Computed properties of TiWCuAl (F-43m)

This crystal was modelled from TiWRuAl (F-43m; itself made from TiRu2Al by substitution) by replacing Ru by Cu.

How was it computed?
The geometry is from PBEsol (420 eV cutoff) under symmetry constraints. Values from the machine-learned potential PET-MAD-S 1.6 follow a separate relaxation.

Computing times, on virtual CPUs of a shared Intel Xeon (Granite Rapids) server
Method | k-points | One run
PBEsol | 10×10×10 | 15 s on 1 CPU
r2SCAN | 10×10×10 | 13 s on 1 CPU
PET-MAD-S 1.6 | n/a | under 1 s on 1 CPU
One run is the wall time to compute the 4-atom cell from scratch, at fixed geometry with those k-points, plus any analysis of its bands, orbitals and charges, which differs between methods.

The plasma energy is the unscreened one, from the bands' slopes on the Fermi surface, which was sampled on a fine grid of its own, and not on the k-mesh. It is not the plasmon's energy, which is shifted by transitions between bands. Among metals that have been measured, Drude fits to optical data mostly come within 10% of such values for simple and noble metals. They are up to about 40% lower for transition metals and their compounds, and lower still for strongly correlated ones. Spin-orbit coupling can matter with W: in tests on metals with 5d elements, it lowered the plasma energy by 5% typically and 17% at most. The resistivity is only the part that phonons cause in a perfect, ordered crystal, by the Boltzmann equation with harmonic phonons and no thermal expansion. In tests, half of 39 compounds measured 1.2 to 2 times PBEsol's, in part from their defects. A third measured more, carbides often several times as much, and a few somewhat less. Spin-orbit coupling is left out, and can matter with W: in tests with Ta, W, Re, Ir and Pt, leaving it out put the resistivity 4 to 36% low.

What does the calculation predict?
Property | PBEsol | PET-MAD-S 1.6
Formation energy (eV/atom) | 0.092 | 0.118
Volume per atom (Å³) | 14.42 | 14.66
Resistivity from phonons at 300 K (mean over directions), in μΩ cm | 63.7 | n/a
Drude plasma energy (mean over directions), in eV | 2.53 | n/a

It has no band gap in PBEsol, and the states at the Fermi level are mainly Ti d and W d.

What is known of its stability?
At 0 K, PBEsol finds no imaginary vibration in a supercell of 108 atoms. In PBEsol it is unstable against its elements.

Where are the atoms?
data_TiWCuAl
_symmetry_space_group_name_H-M 'F-43m'
_symmetry_Int_Tables_number 216
_cell_length_a 6.134
_cell_length_b 6.134
_cell_length_c 6.134
_cell_angle_alpha 90
_cell_angle_beta 90
_cell_angle_gamma 90
loop_
_atom_site_label
_atom_site_fract_x
_atom_site_fract_y
_atom_site_fract_z
Al1 0 0 0
Ti1 0 0 0.5
Cu1 0.25 0.25 0.75
W1 0.25 0.25 0.25